Crystal record: TaNbInC (P-3m1)

The starting structure is a calculated one from the Open Quantum Materials Database.

Method
r2SCAN: meta-GGA DFT (our DFT code), gave the structure
HSE06: hybrid DFT (our DFT code), relaxed for itself
PBEsol: plane-wave DFT (our DFT code), relaxed for itself

Computing times, on virtual CPUs of a shared AMD EPYC server
Method | k-points | One run
r2SCAN (our DFT code) | 13×13×3 | 46 s on 1 CPU
PBEsol (our DFT code) | 13×13×3 | 24 s on 1 CPU
MS-PBEl (VASP) | 13×13×3 | not given
SCAN (VASP) | 13×13×3 | not given
HSE06 (our DFT code) | 11×11×3 | 32 s on 6 CPUs
PBEsol+DMFT (w2dynamics) | 14×14×4 | not given
One run is the wall time to compute the 8-atom cell from scratch, at fixed geometry with those k-points, plus any analysis of its bands, orbitals and charges, which differs between methods. DMFT's k-points and times are for primitive cells, which can have fewer atoms, and one run covers its bands and all the iterations of its loop.

The formation energy's elemental references include diamond-cubic C. The resistivity is only the part that phonons cause in a perfect, ordered crystal, by the Boltzmann equation with harmonic phonons and no thermal expansion. In tests, half of 74 compounds measured 1.1 to 2 times r2SCAN's value, or 1.2 to 2.1 times PBEsol's, in part from their defects. A quarter measured more, carbides often several times as much, and a few about a third less than was computed. Spin-orbit coupling is left out, and can matter with Ta: in tests with Ta, W, Re, Ir and Pt, leaving it out put the resistivity 4 to 36% low. The mean over directions is the inverse of the mean conductivity, and is near a polycrystal's value. HSE06 tends to make a metal's bands too wide and its moments too large, so a GGA is often nearer to measurement.

Structure
Trigonal, P-3m1 (No. 164), with a = 3.166 Å, c = 14.448 Å
C 1a (0, 0, 0), 1b (0, 0, 1/2)
Nb 2d (1/3, 2/3, 0.4170)
In 2d (2/3, 1/3, 0.2498)
Ta 2d (1/3, 2/3, 0.0826)

Properties
Property | Method and value
Formation energy (eV/atom) | r2SCAN gives −0.520, HSE06 gives −0.552, PBEsol gives −0.491
Volume per atom (Å³) | r2SCAN gives 15.67, HSE06 gives 15.53, PBEsol gives 15.38
Resistivity from phonons at 300 K (mean over directions), in μΩ cm | r2SCAN gives 24.8, PBEsol gives 20.7
Bulk modulus (GPa) | PBEsol gives 181

It has no band gap in r2SCAN, and the states at the Fermi level are mainly Nb d and Ta d. It has none in HSE06 either. Dynamical mean-field theory (PBEsol+DMFT in w2dynamics; U = 3 eV and J = 0.48 eV on Nb d) describes the paramagnet at 600 K. Such results depend on U and J. The paramagnet is a Fermi liquid. It has a mass enhancement of 1.0 and no large unscreened d moment.

Stability
At 0 K, r2SCAN finds no imaginary vibration in a supercell of 400 atoms.